SrCa3Ag8 (C2)

This crystal was derived from CaAg2 (Imma) by replacing 25% of the Ca by Sr in an ordered pattern.

How was it computed?
The geometry is from r2SCAN (VASP, 450 eV cutoff) under symmetry constraints. Values from PBEsol (VASP) and the machine-learned potential PET-OMAD-S follow a separate relaxation.

Computing times, on virtual CPUs of a shared Intel Xeon server
Method | k-points | One run
r2SCAN (VASP) | 6×6×5 | 2.6 min on 12 CPUs
PBEsol (VASP) | 6×6×5 | 3.6 min on 4 CPUs
PET-OMAD-S | n/a | under 1 s on 1 CPU
One run is the wall time to compute the 12-atom cell from scratch, at fixed geometry with those k-points, plus any analysis of its bands, orbitals and charges, which differs between methods.

The density of states is a broadened average over interpolated bands, and can be 20% or more from the value at the Fermi level itself. The k-mesh alone can make changes of about 3% in the density of states, so its trend here is hardly resolved.

Where are the atoms?
The crystal is monoclinic (C2). Its primitive cell in extended XYZ format, in Å:
12
Lattice="2.3653 3.6944 -4.0895 2.3653 3.6944 4.0895 4.6962 -7.3666 0" pbc="T T T"
Sr 4.709 -1.833 0.406
Ca 4.726 5.544 0.364
Ca 4.717 1.877 -0.369
Ca 4.701 -5.544 -0.369
Ag 2.339 0.414 1.331
Ag 7.086 0.41 1.315
Ag 7.084 -0.424 -1.332
Ag 2.347 -0.309 -1.33
Ag 2.383 3.285 1.331
Ag 4.698 -0.383 -2.774
Ag 7.071 -3.358 -1.33
Ag 4.699 0.451 2.757

What does the calculation predict?
Property | Method and value
Formation energy (eV/atom) | r2SCAN gives −0.280, PBEsol gives −0.268, PET-OMAD-S gives −0.261
Volume per atom (Å³) | r2SCAN gives 23.70, PBEsol gives 22.86, PET-OMAD-S gives 22.83
Bulk modulus (GPa) | PET-OMAD-S gives 53
Density of states within 0.4 eV of E_F (states/eV per atom) | r2SCAN gives 0.38, PBEsol gives 0.39

It has no band gap in r2SCAN.

What is known of its stability?
At 0 K, PET-OMAD-S finds no imaginary vibration in a supercell of 48 atoms. Its r2SCAN energy of mixing from CaAg2 and SrAg2 in the Imma structure is +4 meV/atom.